Relaxed structures: Zn8SeTe7

In Zn8SeTe7, every Zn atom was replaced by Mg, Mn or Hg. Each began in the structure of Zn8SeTe7, and the atoms and the lattice relaxed within its symmetry.

Mg8SeTe7 (P3m1), relaxed in PBEsol:
{"group": "P3m1", "cell": {"a": 4.519, "c": 29.324}, "sites": [["Mg", "1b", "1/3", "2/3", 0.0033], ["Mg", "1b", "1/3", "2/3", 0.2585], ["Mg", "1b", "1/3", "2/3", 0.4937], ["Mg", "1b", "1/3", "2/3", 0.7485], ["Mg", "1c", "2/3", "1/3", 0.1307], ["Mg", "1c", "2/3", "1/3", 0.3664], ["Mg", "1c", "2/3", "1/3", 0.6211], ["Mg", "1c", "2/3", "1/3", 0.8759], ["Se", "1b", "1/3", "2/3", 0.3458], ["Te", "1b", "1/3", "2/3", 0.0986], ["Te", "1b", "1/3", "2/3", 0.5889], ["Te", "1b", "1/3", "2/3", 0.8437], ["Te", "1c", "2/3", "1/3", 0.2259], ["Te", "1c", "2/3", "1/3", 0.4616], ["Te", "1c", "2/3", "1/3", 0.7163], ["Te", "1c", "2/3", "1/3", 0.9712]]}

Mg8SeTe7 (P3m1), relaxed in r2SCAN+rVV10:
{"group": "P3m1", "cell": {"a": 4.514, "c": 29.4}, "sites": [["Mg", "1b", "1/3", "2/3", 0.0033], ["Mg", "1b", "1/3", "2/3", 0.2583], ["Mg", "1b", "1/3", "2/3", 0.494], ["Mg", "1b", "1/3", "2/3", 0.7487], ["Mg", "1c", "2/3", "1/3", 0.1306], ["Mg", "1c", "2/3", "1/3", 0.3668], ["Mg", "1c", "2/3", "1/3", 0.6213], ["Mg", "1c", "2/3", "1/3", 0.876], ["Se", "1b", "1/3", "2/3", 0.3454], ["Te", "1b", "1/3", "2/3", 0.0983], ["Te", "1b", "1/3", "2/3", 0.589], ["Te", "1b", "1/3", "2/3", 0.8437], ["Te", "1c", "2/3", "1/3", 0.2256], ["Te", "1c", "2/3", "1/3", 0.4618], ["Te", "1c", "2/3", "1/3", 0.7164], ["Te", "1c", "2/3", "1/3", 0.971]]}

Mg8SeTe7 (P3m1), relaxed in HSE06:
{"group": "P3m1", "cell": {"a": 4.534, "c": 29.47}, "sites": [["Mg", "1b", "1/3", "2/3", 0.0032], ["Mg", "1b", "1/3", "2/3", 0.2581], ["Mg", "1b", "1/3", "2/3", 0.494], ["Mg", "1b", "1/3", "2/3", 0.7486], ["Mg", "1c", "2/3", "1/3", 0.1305], ["Mg", "1c", "2/3", "1/3", 0.3669], ["Mg", "1c", "2/3", "1/3", 0.6213], ["Mg", "1c", "2/3", "1/3", 0.8759], ["Se", "1b", "1/3", "2/3", 0.3453], ["Te", "1b", "1/3", "2/3", 0.0983], ["Te", "1b", "1/3", "2/3", 0.5892], ["Te", "1b", "1/3", "2/3", 0.8437], ["Te", "1c", "2/3", "1/3", 0.2256], ["Te", "1c", "2/3", "1/3", 0.462], ["Te", "1c", "2/3", "1/3", 0.7165], ["Te", "1c", "2/3", "1/3", 0.971]]}

Mn8SeTe7 (P3m1), spin-polarized, not the ground state, relaxed in PBEsol:
{"group": "P3m1", "cell": {"a": 4.383, "c": 28.598}, "sites": [["Mn", "1b", "1/3", "2/3", 0.0035], ["Mn", "1b", "1/3", "2/3", 0.2583], ["Mn", "1b", "1/3", "2/3", 0.4941], ["Mn", "1b", "1/3", "2/3", 0.7489], ["Mn", "1c", "2/3", "1/3", 0.1308], ["Mn", "1c", "2/3", "1/3", 0.3655], ["Mn", "1c", "2/3", "1/3", 0.6216], ["Mn", "1c", "2/3", "1/3", 0.8762], ["Se", "1b", "1/3", "2/3", 0.346], ["Te", "1b", "1/3", "2/3", 0.0982], ["Te", "1b", "1/3", "2/3", 0.589], ["Te", "1b", "1/3", "2/3", 0.8436], ["Te", "1c", "2/3", "1/3", 0.2255], ["Te", "1c", "2/3", "1/3", 0.4616], ["Te", "1c", "2/3", "1/3", 0.7163], ["Te", "1c", "2/3", "1/3", 0.9709]]}

Mn8SeTe7 (P3m1), spin-polarized, not the ground state, relaxed in r2SCAN+rVV10:
{"group": "P3m1", "cell": {"a": 4.448, "c": 29.029}, "sites": [["Mn", "1b", "1/3", "2/3", 0.0034], ["Mn", "1b", "1/3", "2/3", 0.2582], ["Mn", "1b", "1/3", "2/3", 0.4942], ["Mn", "1b", "1/3", "2/3", 0.7488], ["Mn", "1c", "2/3", "1/3", 0.1307], ["Mn", "1c", "2/3", "1/3", 0.3664], ["Mn", "1c", "2/3", "1/3", 0.6216], ["Mn", "1c", "2/3", "1/3", 0.8761], ["Se", "1b", "1/3", "2/3", 0.3457], ["Te", "1b", "1/3", "2/3", 0.0981], ["Te", "1b", "1/3", "2/3", 0.589], ["Te", "1b", "1/3", "2/3", 0.8435], ["Te", "1c", "2/3", "1/3", 0.2254], ["Te", "1c", "2/3", "1/3", 0.4617], ["Te", "1c", "2/3", "1/3", 0.7163], ["Te", "1c", "2/3", "1/3", 0.9708]]}

Mn8SeTe7 (P3m1), spin-polarized, not the ground state, relaxed in HSE06:
{"group": "P3m1", "cell": {"a": 4.504, "c": 29.308}, "sites": [["Mn", "1b", "1/3", "2/3", 0.0032], ["Mn", "1b", "1/3", "2/3", 0.2578], ["Mn", "1b", "1/3", "2/3", 0.4943], ["Mn", "1b", "1/3", "2/3", 0.7488], ["Mn", "1c", "2/3", "1/3", 0.1304], ["Mn", "1c", "2/3", "1/3", 0.3668], ["Mn", "1c", "2/3", "1/3", 0.6215], ["Mn", "1c", "2/3", "1/3", 0.876], ["Se", "1b", "1/3", "2/3", 0.3454], ["Te", "1b", "1/3", "2/3", 0.0981], ["Te", "1b", "1/3", "2/3", 0.5892], ["Te", "1b", "1/3", "2/3", 0.8437], ["Te", "1c", "2/3", "1/3", 0.2253], ["Te", "1c", "2/3", "1/3", 0.4621], ["Te", "1c", "2/3", "1/3", 0.7165], ["Te", "1c", "2/3", "1/3", 0.9709]]}

Hg8SeTe7 (P3m1), relaxed in PBEsol:
{"group": "P3m1", "cell": {"a": 4.568, "c": 29.935}, "sites": [["Hg", "1b", "1/3", "2/3", 0.0027], ["Hg", "1b", "1/3", "2/3", 0.2556], ["Hg", "1b", "1/3", "2/3", 0.4959], ["Hg", "1b", "1/3", "2/3", 0.7493], ["Hg", "1c", "2/3", "1/3", 0.1294], ["Hg", "1c", "2/3", "1/3", 0.3689], ["Hg", "1c", "2/3", "1/3", 0.6227], ["Hg", "1c", "2/3", "1/3", 0.876], ["Se", "1b", "1/3", "2/3", 0.3447], ["Te", "1b", "1/3", "2/3", 0.0968], ["Te", "1b", "1/3", "2/3", 0.5903], ["Te", "1b", "1/3", "2/3", 0.8435], ["Te", "1c", "2/3", "1/3", 0.2234], ["Te", "1c", "2/3", "1/3", 0.4637], ["Te", "1c", "2/3", "1/3", 0.7169], ["Te", "1c", "2/3", "1/3", 0.9702]]}

Hg8SeTe7 (P3m1), relaxed in r2SCAN+rVV10:
{"group": "P3m1", "cell": {"a": 4.576, "c": 30.052}, "sites": [["Hg", "1b", "1/3", "2/3", 0.0029], ["Hg", "1b", "1/3", "2/3", 0.2558], ["Hg", "1b", "1/3", "2/3", 0.4959], ["Hg", "1b", "1/3", "2/3", 0.7494], ["Hg", "1c", "2/3", "1/3", 0.1296], ["Hg", "1c", "2/3", "1/3", 0.3687], ["Hg", "1c", "2/3", "1/3", 0.6227], ["Hg", "1c", "2/3", "1/3", 0.8762], ["Se", "1b", "1/3", "2/3", 0.3447], ["Te", "1b", "1/3", "2/3", 0.0968], ["Te", "1b", "1/3", "2/3", 0.5901], ["Te", "1b", "1/3", "2/3", 0.8434], ["Te", "1c", "2/3", "1/3", 0.2234], ["Te", "1c", "2/3", "1/3", 0.4634], ["Te", "1c", "2/3", "1/3", 0.7167], ["Te", "1c", "2/3", "1/3", 0.9701]]}

Hg8SeTe7 (P3m1), relaxed in HSE06:
{"group": "P3m1", "cell": {"a": 4.605, "c": 30.201}, "sites": [["Hg", "1b", "1/3", "2/3", 0.0027], ["Hg", "1b", "1/3", "2/3", 0.2555], ["Hg", "1b", "1/3", "2/3", 0.4961], ["Hg", "1b", "1/3", "2/3", 0.7494], ["Hg", "1c", "2/3", "1/3", 0.1293], ["Hg", "1c", "2/3", "1/3", 0.3693], ["Hg", "1c", "2/3", "1/3", 0.6227], ["Hg", "1c", "2/3", "1/3", 0.876], ["Se", "1b", "1/3", "2/3", 0.3444], ["Te", "1b", "1/3", "2/3", 0.0967], ["Te", "1b", "1/3", "2/3", 0.5904], ["Te", "1b", "1/3", "2/3", 0.8435], ["Te", "1c", "2/3", "1/3", 0.2232], ["Te", "1c", "2/3", "1/3", 0.4638], ["Te", "1c", "2/3", "1/3", 0.717], ["Te", "1c", "2/3", "1/3", 0.9701]]}

Mn8SeTe7 (P3m1), held on the lattice of Zn8SeTe7, spin-polarized, relaxed in r2SCAN:
{"group": "P3m1", "cell": {"a": 4.277, "c": 28.128}, "sites": [["Mn", "1b", "1/3", "2/3", 0.0042], ["Mn", "1b", "1/3", "2/3", 0.2594], ["Mn", "1b", "1/3", "2/3", 0.4938], ["Mn", "1b", "1/3", "2/3", 0.749], ["Mn", "1c", "2/3", "1/3", 0.1317], ["Mn", "1c", "2/3", "1/3", 0.3651], ["Mn", "1c", "2/3", "1/3", 0.6214], ["Mn", "1c", "2/3", "1/3", 0.8766], ["Se", "1b", "1/3", "2/3", 0.3471], ["Te", "1b", "1/3", "2/3", 0.0982], ["Te", "1b", "1/3", "2/3", 0.588], ["Te", "1b", "1/3", "2/3", 0.8431], ["Te", "1c", "2/3", "1/3", 0.2258], ["Te", "1c", "2/3", "1/3", 0.4604], ["Te", "1c", "2/3", "1/3", 0.7156], ["Te", "1c", "2/3", "1/3", 0.9707]]}

Mn8SeTe7 (P3m1), held on the lattice of Zn8SeTe7, spin-polarized, relaxed in PBEsol:
{"group": "P3m1", "cell": {"a": 4.244, "c": 27.904}, "sites": [["Mn", "1b", "1/3", "2/3", 0.0041], ["Mn", "1b", "1/3", "2/3", 0.2596], ["Mn", "1b", "1/3", "2/3", 0.4938], ["Mn", "1b", "1/3", "2/3", 0.7492], ["Mn", "1c", "2/3", "1/3", 0.1319], ["Mn", "1c", "2/3", "1/3", 0.3639], ["Mn", "1c", "2/3", "1/3", 0.6217], ["Mn", "1c", "2/3", "1/3", 0.8766], ["Se", "1b", "1/3", "2/3", 0.3472], ["Te", "1b", "1/3", "2/3", 0.0982], ["Te", "1b", "1/3", "2/3", 0.5881], ["Te", "1b", "1/3", "2/3", 0.8432], ["Te", "1c", "2/3", "1/3", 0.2259], ["Te", "1c", "2/3", "1/3", 0.4602], ["Te", "1c", "2/3", "1/3", 0.7158], ["Te", "1c", "2/3", "1/3", 0.9707]]}

Mn8SeTe7 (P3m1), held on the lattice of Zn8SeTe7, spin-polarized, relaxed in r2SCAN+rVV10:
{"group": "P3m1", "cell": {"a": 4.253, "c": 27.994}, "sites": [["Mn", "1b", "1/3", "2/3", 0.0044], ["Mn", "1b", "1/3", "2/3", 0.2597], ["Mn", "1b", "1/3", "2/3", 0.4936], ["Mn", "1b", "1/3", "2/3", 0.749], ["Mn", "1c", "2/3", "1/3", 0.132], ["Mn", "1c", "2/3", "1/3", 0.3646], ["Mn", "1c", "2/3", "1/3", 0.6213], ["Mn", "1c", "2/3", "1/3", 0.8768], ["Se", "1b", "1/3", "2/3", 0.3475], ["Te", "1b", "1/3", "2/3", 0.0984], ["Te", "1b", "1/3", "2/3", 0.5877], ["Te", "1b", "1/3", "2/3", 0.843], ["Te", "1c", "2/3", "1/3", 0.226], ["Te", "1c", "2/3", "1/3", 0.46], ["Te", "1c", "2/3", "1/3", 0.7153], ["Te", "1c", "2/3", "1/3", 0.9707]]}

Mn8SeTe7 (P3m1), held on the lattice of Zn8SeTe7, spin-polarized, relaxed in HSE06:
{"group": "P3m1", "cell": {"a": 4.301, "c": 28.256}, "sites": [["Mn", "1b", "1/3", "2/3", 0.0039], ["Mn", "1b", "1/3", "2/3", 0.2592], ["Mn", "1b", "1/3", "2/3", 0.494], ["Mn", "1b", "1/3", "2/3", 0.7489], ["Mn", "1c", "2/3", "1/3", 0.1314], ["Mn", "1c", "2/3", "1/3", 0.3656], ["Mn", "1c", "2/3", "1/3", 0.6214], ["Mn", "1c", "2/3", "1/3", 0.8764], ["Se", "1b", "1/3", "2/3", 0.3469], ["Te", "1b", "1/3", "2/3", 0.0982], ["Te", "1b", "1/3", "2/3", 0.5882], ["Te", "1b", "1/3", "2/3", 0.8432], ["Te", "1c", "2/3", "1/3", 0.2257], ["Te", "1c", "2/3", "1/3", 0.4606], ["Te", "1c", "2/3", "1/3", 0.7157], ["Te", "1c", "2/3", "1/3", 0.9707]]}
